Relaxed structures: Sr10Ge3Si3

Biaxial strain was applied to Sr10Ge3Si3 in the (100) plane. Positive strain is tensile. Indices refer to the conventional cell of the ordered crystal (F222). On the tetragonal axes of the simpler crystal in which Si and Ge aren't told apart, (100) is of the type {110}. The atoms and the rest of the lattice relaxed, so that the only stress is the imposed one.

Sr10Ge3Si3 (F222), -1.5% biaxial strain in the (100) plane, relaxed in PBEsol (VASP):
{"group": "F222", "cell": {"a": 11.158, "b": 11.388, "c": 15.443}, "sites": [["Ge", "4a", 0, 0, 0], ["Ge", "8j", 0.1358, 0.25, 0.25], ["Si", "4b", 0, 0, 0.5], ["Si", "8i", 0.25, 0.143, 0.75], ["Sr", "8g", 0, 0, 0.2497], ["Sr", "16k", 0.0722, 0.2494, 0.6071], ["Sr", "16k", 0.2494, 0.0705, 0.392]]}

Sr10Ge3Si3 (F222), +1.5% biaxial strain in the (100) plane, relaxed in PBEsol (VASP):
{"group": "F222", "cell": {"a": 11.236, "b": 11.498, "c": 15.913}, "sites": [["Ge", "4a", 0, 0, 0], ["Ge", "8i", 0.25, 0.1376, 0.75], ["Si", "4b", 0, 0, 0.5], ["Si", "8j", 0.1416, 0.25, 0.25], ["Sr", "8g", 0, 0, 0.2493], ["Sr", "16k", 0.0701, 0.2492, 0.6095], ["Sr", "16k", 0.2492, 0.0714, 0.3919]]}

Sr10Ge3Si3 (F222), +3% biaxial strain in the (100) plane, relaxed in PBEsol (VASP):
{"group": "F222", "cell": {"a": 11.166, "b": 11.668, "c": 16.148}, "sites": [["Ge", "4a", 0, 0, 0], ["Ge", "8i", 0.25, 0.1384, 0.75], ["Si", "4b", 0, 0, 0.5], ["Si", "8j", 0.1409, 0.25, 0.25], ["Sr", "8g", 0, 0, 0.2491], ["Sr", "16k", 0.0699, 0.249, 0.6104], ["Sr", "16k", 0.2491, 0.071, 0.3917]]}

Sr10Ge3Si3 (F222), +3% biaxial strain in the (100) plane, other dimensions held, relaxed in PBEsol (VASP):
{"group": "F222", "cell": {"a": 11.309, "b": 11.668, "c": 16.148}, "sites": [["Ge", "4a", 0, 0, 0], ["Ge", "8i", 0.25, 0.138, 0.75], ["Si", "4b", 0, 0, 0.5], ["Si", "8j", 0.1417, 0.25, 0.25], ["Sr", "8g", 0, 0, 0.249], ["Sr", "16k", 0.0696, 0.249, 0.6108], ["Sr", "16k", 0.249, 0.0709, 0.3911]]}
